Crystal record: AsSCl (P63mc)

AsSCl was derived from AsSeCl (P63mc) by replacing Se by S.

How was it computed?
We optimised the atoms and lattice with plane-wave rev-vdW-DF2 in Quantum ESPRESSO, keeping the symmetry. We then ran the hybrid HSE06+D3(BJ) (VASP) on the result. For comparison we relaxed it with the machine-learned potential PET-MAD-S 1.6+D3(BJ).

Computing times, on virtual CPUs of a shared AMD EPYC server
Method | k-points | One run
rev-vdW-DF2 (Quantum ESPRESSO) | 8×8×2 | 3.5 min on 2 CPUs
r2SCAN+D3(BJ) (VASP) | 8×8×2 | not given
LC-ωPBE (VASP) | 5×5×1 | not given
HSE06+D3(BJ) (VASP) | 5×5×1 | not given
RPA@r2SCAN (VASP) | n/a | not given
PET-MAD-S 1.6+D3(BJ) | n/a | under 1 s on 1 CPU
One run is the wall time to compute the 6-atom cell from scratch, at fixed geometry with those k-points, plus any analysis of its bands, orbitals and charges, which differs between methods. The RPA's time for a cell covers about twenty starts of its program, on the primitive cell and several k-meshes, which count as one run.

The formation energy's elemental references include the S8 molecule.

Where are the atoms?
The crystal is hexagonal (P63mc). Its primitive cell in POSCAR format:
AsSCl
1.0
3.6269 0 0
-1.8135 3.141 0
0 0 11.9483
Cl As S
2 2 2
Direct
0 0 0.1381
0 0 0.6381
0.3333 0.6667 0.9946
0.6667 0.3333 0.4946
0.3333 0.6667 0.3813
0.6667 0.3333 0.8813

What does the calculation predict?
Band gap (eV): rev-vdW-DF2 gives 1.39, HSE06+D3(BJ) gives 2.02
Formation energy (eV/atom): rev-vdW-DF2 gives −0.486, PET-MAD-S 1.6+D3(BJ) gives −0.455
Volume per atom (Å³): rev-vdW-DF2 gives 22.69, PET-MAD-S 1.6+D3(BJ) gives 22.32
Bulk modulus (GPa): rev-vdW-DF2 gives 29, PET-MAD-S 1.6+D3(BJ) gives 28
Harmonic-mean electron mass (m_e): rev-vdW-DF2 gives 0.475

In rev-vdW-DF2 the gap is indirect; the valence edge is mainly S p and Cl p; the conduction edge is mainly As p. LC-ωPBE typically makes a semiconductor's gap 4.5 eV too wide. The hybrid LC-ωPBE in the program VASP disagrees on the band gap, giving 6.12 eV.

What is known of its stability?
At 0 K, rev-vdW-DF2 finds no imaginary vibration at the zone centre, though r2SCAN+D3(BJ) in the program VASP finds it unstable, with imaginary vibration at the zone centre (down to 41i cm⁻¹). The RPA's numerical error is about 5 meV per atom in a crystal with a clear gap and 15 in one without, or at times three times that, so it doesn't resolve smaller differences. In RPA@r2SCAN (VASP), at the rev-vdW-DF2 geometry and so with some strain energy, this crystal's formation energy from the elements is −0.372 eV/atom.